Computed properties of PtIrSi (P4/nmm)

PtIrSi was built from PtNiSi (P4/nmm) by replacing Ni by Ir.

Our DFT code relaxed the cell in r2SCAN, with our DFT code's soft PAW datasets, plane waves to 500 eV, Gaussian smearing of 0.1 eV. A copy was also relaxed with the hybrid HSE06 (our DFT code).

Computing times, on virtual CPUs of a shared AMD EPYC server
Method | k-points | One run
r2SCAN (our DFT code) | 11×11×7 | 52 s on 1 CPU
r2SCAN+rVV10 (our DFT code) | 11×11×7 | 43 s on 1 CPU
r2SCAN-L (VASP) | 11×11×7 | not given
HSE06 (our DFT code) | 9×9×6 | 46 s on 6 CPUs
HISS+SOC (our DFT code) | 9×9×6 | 4.5 min on 16 CPUs
One run is the wall time to compute the 6-atom cell from scratch, at fixed geometry with those k-points, plus any analysis of its bands, orbitals and charges, which differs between methods.

A machine-learned potential finds that this structure, once disturbed, distorts and gains at least 15 meV per atom. The plasma energy is the unscreened one, from the bands' slopes on the Fermi surface, which was sampled on a fine grid of its own, and not on the k-mesh. It is not the plasmon's energy, which is shifted by transitions between bands. Among metals that have been measured, Drude fits to optical data mostly come within 10% of such values for simple and noble metals. They are up to about 40% lower for transition metals and their compounds, and lower still for strongly correlated ones. The mean over directions is a root mean square. Spin-orbit coupling can matter with Ir and Pt: in tests on metals with 5d elements, it lowered the plasma energy by 5% typically and 17% at most. The product ρλ of resistivity and mean free path follows from the Fermi surface alone, which was sampled on a fine grid of its own, and not on the k-mesh. It assumes one mean free path λ for all electrons, and gives neither ρ nor λ by itself. The smaller it is, the less resistivity a thin film's or wire's surfaces add. As a guide to real films it is rough: among metals that have been measured, fits to resistivity against thickness match it for some, and are larger for most, at times tenfold. The mean over directions is a harmonic one. Spin-orbit coupling can matter with Ir and Pt: in tests on W and Pt, it raised ρλ by 10 to 25%. HSE06 tends to make a metal's bands too wide and its moments too large, so a GGA is often nearer to measurement.

The crystal is tetragonal (P4/nmm). Its primitive cell in POSCAR format:
PtIrSi
1.0
3.8564 0 0
0 3.8564 0
0 0 6.0189
Si Ir Pt
2 2 2
Direct
0.5 0 0.7668
0 0.5 0.2332
0 0 0
0.5 0.5 0
0.5 0 0.3896
0 0.5 0.6104

Method | Formation energy (eV/atom) | Volume per atom (Å³) | Drude plasma energy (mean over directions), in eV | Resistivity times mean free path, ρλ (mean over directions), in 10⁻¹⁶ Ω m²
r2SCAN | −0.505 | 14.92 | 4.75 | 12.4
HSE06 | −0.637 | 14.80 | n/a | n/a

It has no band gap in r2SCAN, and the states at the Fermi level are mainly Ir d and Pt d. It has none in HSE06 or HISS+SOC either.

At 0 K, PBEsol in our DFT code finds almost no stiffness against one strain, though HSE06 finds no imaginary vibration at the zone centre.